Relaxed structures: GeSi7

The amount of Al in GeSi7 was varied, by putting it in place of one Si atom (site 4 of 7) in cells of 72, 48 and 32 atoms. In each cell the atoms and the lattice relaxed.

Al substituting for Si (site 4 of 7) in GeSi7 (Cm), 1.59% Al, relaxed in r2SCAN:
72
Lattice="-7.5883 5.8062 6.6027 -7.5883 -5.8062 6.6027 11.677 0 6.6057" pbc="T T T"
Si -1.162 0 2.063
Si 1.167 0 2.47
Si -2.349 0 4.11
Si -1.785 -1.922 5.359
Si 4.624 0 5.368
Si -1.785 1.922 5.359
Ge -5.845 -3.872 5.767
Ge 0.572 -1.923 5.774
Ge -5.83 0 5.769
Ge 6.984 0 5.787
Ge 0.572 1.923 5.774
Ge -5.845 3.872 5.767
Si -5.238 -1.939 7.044
Si -5.238 1.939 7.044
Si 1.185 0 7.056
Si -2.913 -1.935 7.437
Si 3.506 0 7.45
Si -2.913 1.935 7.437
Si -2.318 -3.877 8.655
Si -8.749 -1.929 8.679
Si 4.09 -1.938 8.662
Si -2.328 0 8.671
Si -8.749 1.929 8.679
Si 4.09 1.938 8.662
Si -2.318 3.877 8.655
Si 0.009 -3.875 9.081
Si -6.42 -1.935 9.079
Si 6.418 -1.946 9.081
Si 0 0 9.087
Si -6.42 1.935 9.079
Si 6.418 1.946 9.081
Si 0.009 3.875 9.081
Si -5.823 -3.873 10.293
Si 0.596 -1.938 10.298
Si -5.822 0 10.297
Si 7.013 0 10.28
Si 0.596 1.938 10.298
Si -5.823 3.873 10.293
Si -3.498 -3.879 10.702
Si -9.915 -1.944 10.738
Si 2.918 -1.942 10.722
Si -3.503 0 10.726
Si -9.915 1.944 10.738
Si 2.918 1.942 10.722
Si -3.498 3.879 10.702
Si 3.456 -3.873 11.988
Si -2.954 -1.953 11.951
Si -9.366 0 11.963
Si 3.484 0 11.957
Si -2.954 1.953 11.951
Si 3.456 3.873 11.988
Ge -0.586 -1.931 12.386
Ge -7.002 0 12.386
Ge -0.586 1.931 12.386
Si -6.408 -1.953 13.64
Si -12.826 0 13.644
Si -6.408 1.953 13.64
Si 0.012 -3.869 13.651
Si 0.04 0 13.656
Si 0.012 3.869 13.651
Si -4.098 -1.978 13.998
Si -10.499 0 14.029
Si 2.36 0 14.031
Si -4.098 1.978 13.998
Si 2.337 -3.858 14.059
Si 2.337 3.858 14.059
Al -3.49 0 15.278
Si -1.104 0 15.692
Si -0.546 -1.932 16.901
Si -7.001 0 16.92
Si -0.546 1.932 16.901
Si -4.703 0 17.38

Al substituting for Si (site 4 of 7) in GeSi7 (Cm), 1.59% Al, relaxed in PBEsol:
72
Lattice="-7.5752 5.7971 6.5901 -7.5752 -5.7971 6.5901 11.656 0 6.5922" pbc="T T T"
Si -1.159 0 2.058
Si 1.165 0 2.466
Si -2.346 0 4.099
Si -1.785 -1.917 5.348
Si -1.785 1.917 5.348
Si 4.611 0 5.358
Ge -5.836 -3.866 5.755
Ge 0.57 -1.919 5.762
Ge -5.818 0 5.757
Ge 6.969 0 5.775
Ge 0.57 1.919 5.762
Ge -5.836 3.866 5.755
Si -5.229 -1.937 7.032
Si 1.184 0 7.046
Si -5.229 1.937 7.032
Si -2.908 -1.932 7.424
Si 3.5 0 7.439
Si -2.908 1.932 7.424
Si -2.312 -3.872 8.637
Si 4.083 -1.936 8.645
Si 4.083 1.936 8.645
Si -2.312 3.872 8.637
Si -8.734 -1.925 8.664
Si -2.325 0 8.655
Si -8.734 1.925 8.664
Si 0.009 -3.869 9.064
Si -6.41 -1.932 9.062
Si 6.406 -1.944 9.063
Si -0.002 0 9.071
Si -6.41 1.932 9.062
Si 6.406 1.944 9.063
Si 0.009 3.869 9.064
Si -5.812 -3.867 10.273
Si 0.595 -1.935 10.277
Si -5.811 0 10.277
Si 6.999 0 10.255
Si 0.595 1.935 10.277
Si -5.812 3.867 10.273
Si -3.491 -3.873 10.678
Si -9.897 -1.942 10.718
Si 2.913 -1.94 10.7
Si -3.497 0 10.705
Si -9.897 1.942 10.718
Si 2.913 1.94 10.7
Si -3.491 3.873 10.678
Si -2.951 -1.951 11.926
Si -9.352 0 11.939
Si 3.477 0 11.931
Si -2.951 1.951 11.926
Si 3.447 -3.867 11.966
Si 3.447 3.867 11.966
Ge -0.586 -1.927 12.362
Ge -6.99 0 12.363
Ge -0.586 1.927 12.362
Si 0.012 -3.863 13.625
Si -6.397 -1.951 13.615
Si -12.803 0 13.619
Si 0.042 0 13.63
Si -6.397 1.951 13.615
Si 0.012 3.863 13.625
Si 2.332 -3.851 14.034
Si -4.091 -1.975 13.971
Si -10.481 0 14.001
Si 2.357 0 14.003
Si -4.091 1.975 13.971
Si 2.332 3.851 14.034
Al -3.485 0 15.248
Si -1.102 0 15.662
Si -0.544 -1.929 16.867
Si -6.99 0 16.887
Si -0.544 1.929 16.867
Si -4.696 0 17.346

Al substituting for Si (site 4 of 7) in GeSi7 (Cm), 2.38% Al, relaxed in r2SCAN:
48
Lattice="-5.2533 5.8114 -6.6095 -5.2533 -5.8114 -6.6095 -7.5901 5.8114 6.6111" pbc="T T T"
Si -9.272 0 -10.734
Si -8.724 -1.935 -9.52
Si -8.724 1.935 -9.52
Si -12.321 1.93 -7.838
Ge -9.949 1.926 -7.449
Si -9.335 0 -6.165
Si -9.329 3.855 -6.181
Si -15.714 5.811 -6.159
Si -7.014 -3.828 -5.814
Si -7.01 0 -5.757
Si -13.425 1.948 -5.755
Si -7.014 3.828 -5.814
Si -13.39 5.811 -5.8
Si -6.42 -1.937 -4.553
Si -6.42 1.937 -4.553
Si -12.831 3.887 -4.542
Al -6.417 5.811 -4.543
Si -4.089 -1.943 -4.128
Si -10.51 0 -4.126
Si -4.089 1.943 -4.128
Si -10.5 3.875 -4.133
Si -10.5 7.747 -4.133
Si -9.913 -1.938 -2.915
Si -3.485 0 -2.923
Si -9.913 1.938 -2.915
Si -9.934 5.811 -2.899
Si -7.59 -1.945 -2.491
Si -7.59 1.945 -2.491
Si -13.996 3.877 -2.486
Si -13.996 7.746 -2.486
Si -7.635 5.811 -2.438
Si -7.021 0 -1.266
Si -13.454 1.948 -1.25
Si -13.454 9.675 -1.25
Si -7.067 3.881 -1.228
Si -13.479 5.811 -1.225
Ge -4.657 0 -0.829
Ge -11.086 1.931 -0.818
Ge -4.696 3.885 -0.839
Ge -11.113 5.811 -0.814
Ge -11.086 9.692 -0.818
Si -4.076 1.956 0.428
Si -10.498 3.872 0.448
Si -10.498 7.751 0.448
Si -8.172 3.864 0.855
Si -7.578 1.924 2.067
Si -7.585 5.811 2.071
Si -8.756 5.811 4.13

Al substituting for Si (site 4 of 7) in GeSi7 (Cm), 2.38% Al, relaxed in PBEsol:
48
Lattice="-5.2434 5.8012 -6.5974 -5.2434 -5.8012 -6.5974 -7.5766 5.8012 6.5996" pbc="T T T"
Si -9.254 0 -10.714
Si -8.706 -1.932 -9.502
Si -8.706 1.932 -9.502
Si -12.303 1.926 -7.822
Ge -9.933 1.922 -7.436
Si -9.318 0 -6.152
Si -9.312 3.847 -6.169
Si -15.68 5.801 -6.145
Si -7.001 -3.822 -5.805
Si -7.001 3.822 -5.805
Si -13.361 5.801 -5.792
Si -6.998 0 -5.742
Si -13.401 1.945 -5.741
Si -6.408 -1.935 -4.545
Si -6.408 1.935 -4.545
Si -12.807 3.882 -4.534
Al -6.404 5.801 -4.534
Si -4.082 -1.941 -4.12
Si -10.492 0 -4.117
Si -4.082 1.941 -4.12
Si -10.48 3.868 -4.126
Si -10.48 7.734 -4.126
Si -9.894 -1.934 -2.91
Si -3.477 0 -2.92
Si -9.894 1.934 -2.91
Si -9.918 5.801 -2.894
Si -7.575 -1.943 -2.488
Si -7.575 1.943 -2.488
Si -13.968 3.871 -2.481
Si -13.968 7.732 -2.481
Si -7.624 5.801 -2.435
Si -7.007 0 -1.268
Si -13.429 1.944 -1.249
Si -7.059 3.875 -1.225
Si -13.459 5.801 -1.219
Si -13.429 9.658 -1.249
Ge -4.646 0 -0.828
Ge -11.065 1.926 -0.816
Ge -4.69 3.879 -0.839
Ge -11.096 5.801 -0.812
Ge -11.065 9.676 -0.816
Si -4.069 1.955 0.428
Si -10.478 3.865 0.449
Si -10.478 7.737 0.449
Si -8.157 3.856 0.856
Si -7.563 1.919 2.064
Si -7.572 5.801 2.067
Si -8.739 5.801 4.122

Al substituting for Si (site 4 of 7) in GeSi7 (Cm), 3.57% Al, relaxed in r2SCAN:
32
Lattice="5.2698 -1.9296 6.6208 6.4378 5.8161 0.0104 -7.5953 1.9362 6.6094" pbc="T T T"
Si 4.699 3.879 0.851
Si 5.275 5.817 2.066
Si 1.167 0.009 2.481
Si 1.235 3.883 2.5
Si 1.794 1.939 3.7
Si 8.2 3.883 3.706
Si 1.808 5.818 3.704
Si 4.104 1.927 4.14
Si 4.12 5.848 4.132
Si 4.642 -0.022 5.37
Si -1.773 1.948 5.397
Si 4.638 3.89 5.355
Ge 0.6 1.948 5.792
Ge 6.999 3.871 5.792
Ge 0.58 5.825 5.776
Si 1.181 -0.015 7.049
Si -5.234 1.931 7.058
Si 7.648 1.945 7.074
Si 1.193 3.898 7.054
Si 3.492 -0.038 7.418
Si 3.506 3.933 7.415
Si -2.907 1.941 7.468
Al 4.115 1.943 8.689
Si -2.316 3.876 8.69
Si 4.117 5.816 8.685
Si 0.01 0.005 9.099
Si 0.015 3.877 9.101
Si 0.601 1.939 10.337
Si 2.931 5.81 10.732
Si 2.901 1.948 10.805
Si 3.482 3.887 12.002
Ge -0.593 1.943 12.42

Al substituting for Si (site 4 of 7) in GeSi7 (Cm), 3.57% Al, relaxed in PBEsol:
32
Lattice="5.2598 -1.927 6.6088 6.4251 5.8056 0.0101 -7.5805 1.9326 6.597" pbc="T T T"
Si 4.692 3.872 0.851
Si 5.265 5.808 2.061
Si 1.164 0.009 2.476
Si 1.233 3.876 2.496
Si 1.792 1.934 3.692
Si 8.183 3.876 3.698
Si 1.807 5.808 3.696
Si 4.097 1.921 4.132
Si 4.116 5.84 4.124
Si 4.624 3.883 5.341
Si 4.631 -0.024 5.359
Si -1.77 1.945 5.39
Ge 0.6 1.945 5.782
Ge 6.982 3.862 5.781
Ge 0.578 5.815 5.762
Si 1.177 -0.016 7.037
Si -5.221 1.927 7.046
Si 1.191 3.893 7.042
Si 7.635 1.941 7.062
Si 3.485 -0.039 7.404
Si 3.501 3.926 7.401
Si -2.9 1.936 7.458
Al 4.106 1.94 8.672
Si -2.311 3.869 8.673
Si 4.11 5.804 8.669
Si 0.01 0.004 9.083
Si 0.016 3.869 9.085
Si 0.599 1.935 10.318
Si 2.924 5.797 10.71
Si 2.895 1.943 10.786
Si 3.472 3.881 11.979
Ge -0.592 1.938 12.399
